Hf4Fe4Au2Rh2AlIn3 (Fmm2)

Hf4Fe4Au2Rh2AlIn3 was built from Hf2Fe2IrRhAl2 (P-4m2) by replacing 75% of the Al by In in an ordered pattern, then replacing Ir by Au.

How was it computed?
We optimised the atoms and lattice with plane-wave r2SCAN in our DFT code, keeping the symmetry. For comparison we relaxed it with the hybrid HSE06 (our DFT code) and the machine-learned potential PET-OMat-S.

Computing times, on virtual CPUs of a shared AMD EPYC server
Method | k-points | One run
r2SCAN (our DFT code) | 5×5×5 | 2 min on 4 CPUs
r2SCAN (VASP) | 5×5×5 | not given
r2SCAN (our DFT code, second run) | 5×5×5 | 3.1 min on 2 CPUs
HSE12s (our DFT code) | 5×5×5 | 3.8 min on 16 CPUs
HSE06 (our DFT code) | 5×5×5 | 3.4 min on 16 CPUs
PET-OMat-S | n/a | under 1 s on 1 CPU
PBEsol+DMFT (w2dynamics) | 6×6×6 | not given
One run is the wall time to compute the 16-atom cell from scratch, at fixed geometry with those k-points, plus any analysis of its bands, orbitals and charges, which differs between methods. DMFT's k-points and times are for primitive cells, which can have fewer atoms, and one run covers its bands and all the iterations of its loop.

r2SCAN tends to overstate a metal's moments. HSE06 tends to make a metal's bands too wide and its moments too large, so a GGA is often nearer to measurement. The spins were started parallel, and another order may lie lower.

Where are the atoms?
The crystal is orthorhombic, Fmm2 (No. 42), with a = 9.031 Å, b = 9.051 Å, c = 12.964 Å. Its sites are In 8b (1/4, 1/4, 0.3735), 4a (0, 0, 0.1242); Al 4a (0, 0, 0.6312); Fe 8d (0.257, 0, 0.2472), 8c (0, 0.260, 0.0021); Rh 8c (0, 0.258, 0.2464); Hf 8b (1/4, 1/4, 0.1313), 4a (0, 0, 0.8708), 4a (0, 0, 0.3642); Au 8d (0.263, 0, 0.0043).

What does the calculation predict?
Formation energy (eV/atom): r2SCAN gives −0.339, PET-OMat-S gives −0.342
Spin moment per atom (μB): r2SCAN gives 0.40, HSE06 gives 0.73
Volume per atom (Å³): r2SCAN gives 16.56, PET-OMat-S gives 16.49
Bulk modulus (GPa): PET-OMat-S gives 142

It has no band gap in r2SCAN. It has none in HSE12s or HSE06 either. r2SCAN-L in the program VASP has no result, as it failed a test of convergence. Dynamical mean-field theory (PBEsol+DMFT in w2dynamics; U = 6.6 eV and J = 0.82 eV on Fe d; U = 4.5 eV and J = 0.67 eV on Rh d) describes the paramagnet at 600 K. Such results depend on U and J. The paramagnet is a metal whose quasiparticles are damped, so its mass enhancement is rough. It has a mass enhancement of 3.7 and unscreened d moments of up to 1.6 μB.

What is known of its stability?
At 0 K, PET-OMat-S finds no imaginary vibration in a supercell of 64 atoms.